Relaxed structures: CaHg

One point defect at a time was put into strained CaHg: Ca vacancy; Hg vacancy; Ca-on-Hg antisite. The perfect cell has 32 atoms. Its lattice was held, and the atoms relaxed.

A neutral Ca vacancy in CaHg (Cmmm), under +1% of biaxial strain in the (110) plane, 32-atom cell, relaxed in PBEsol:
{"group": "Immm", "cell": {"a": 10.455, "b": 10.624, "c": 15.025}, "sites": [["Ca", "2b", 0, 0.5, 0.5], ["Ca", "2c", 0, 0, 0.5], ["Ca", "2d", 0, 0.5, 0], ["Ca", "4i", 0, 0, 0.2453], ["Ca", "4j", 0, 0.5, 0.251], ["Ca", "8k", 0.25, 0.25, 0.25], ["Ca", "8n", 0.2439, 0.2448, 0], ["Hg", "8l", 0, 0.2472, 0.3765], ["Hg", "8l", 0, 0.2542, 0.1278], ["Hg", "8m", 0.2482, 0, 0.3759], ["Hg", "8m", 0.249, 0.5, 0.3747]]}

A neutral Hg vacancy in CaHg (Cmmm), under +1% of biaxial strain in the (110) plane, 32-atom cell, relaxed in PBEsol:
{"group": "Immm", "cell": {"a": 10.455, "b": 10.624, "c": 15.025}, "sites": [["Ca", "8l", 0, 0.2482, 0.3742], ["Ca", "8l", 0, 0.2509, 0.1244], ["Ca", "8m", 0.249, 0.5, 0.1247], ["Ca", "8m", 0.25, 0, 0.1251], ["Hg", "2a", 0, 0, 0], ["Hg", "2c", 0, 0, 0.5], ["Hg", "2d", 0, 0.5, 0], ["Hg", "4i", 0, 0, 0.2494], ["Hg", "4j", 0, 0.5, 0.2495], ["Hg", "8k", 0.25, 0.25, 0.25], ["Hg", "8n", 0.2498, 0.2511, 0]]}

A neutral Ca-on-Hg antisite in CaHg (Cmmm), under +1% of biaxial strain in the (110) plane, 32-atom cell, relaxed in PBEsol:
{"group": "Immm", "cell": {"a": 10.455, "b": 10.624, "c": 15.025}, "sites": [["Ca", "2b", 0, 0.5, 0.5], ["Ca", "8l", 0, 0.2359, 0.3679], ["Ca", "8l", 0, 0.2547, 0.1225], ["Ca", "8m", 0.2353, 0, 0.1327], ["Ca", "8m", 0.2452, 0.5, 0.1226], ["Hg", "2a", 0, 0, 0], ["Hg", "2c", 0, 0, 0.5], ["Hg", "2d", 0, 0.5, 0], ["Hg", "4i", 0, 0, 0.2514], ["Hg", "4j", 0, 0.5, 0.2616], ["Hg", "8k", 0.25, 0.25, 0.25], ["Hg", "8n", 0.2383, 0.2626, 0.5]]}
